Relaxed structures: Ni2Ga3

Films of Ni2Ga3 with (0001) faces were cut to different thicknesses. Each has the bulk's composition, and bare surfaces. The in-plane lattice was held at the bulk's, and all atoms relaxed.

The (0001) surface of Ni2Ga3 (P-3m1), 4.9 Å film, relaxed in PBE (GPAW):
5
Lattice="4.0756 0 0 -2.0378 3.5295 0 0 0 16.5533" pbc="T T F"
Ga 2.038 1.177 6.565
Ni 0 2.353 7.455
Ga 0 0 8.277
Ni 2.038 1.177 9.098
Ga 0 2.353 9.988

The (0001) surface of Ni2Ga3 (P-3m1), 9.9 Å film, relaxed in PBE (GPAW):
10
Lattice="4.0756 0 0 -2.0378 3.5295 0 0 0 21.4832" pbc="T T F"
Ga 2.038 1.177 6.574
Ni 0 2.353 7.526
Ga 0 0 8.198
Ni 2.038 1.177 9.057
Ga 0 2.353 9.996
Ga 2.038 1.177 11.487
Ni 0 2.353 12.426
Ga 0 0 13.285
Ni 2.038 1.177 13.957
Ga 0 2.353 14.909

The (0001) surface of Ni2Ga3 (P-3m1), 14.8 Å film, relaxed in PBE (GPAW):
15
Lattice="4.0756 0 0 -2.0378 3.5295 0 0 0 26.4131" pbc="T T F"
Ga 2.038 1.177 6.528
Ni 0 2.353 7.486
Ga 0 0 8.187
Ni 2.038 1.177 9.023
Ga 0 2.353 10.008
Ga 2.038 1.177 11.435
Ni 0 2.353 12.515
Ga 0 0 13.207
Ni 2.038 1.177 13.898
Ga 0 2.353 14.978
Ga 2.038 1.177 16.405
Ni 0 2.353 17.39
Ga 0 0 18.226
Ni 2.038 1.177 18.927
Ga 0 2.353 19.886
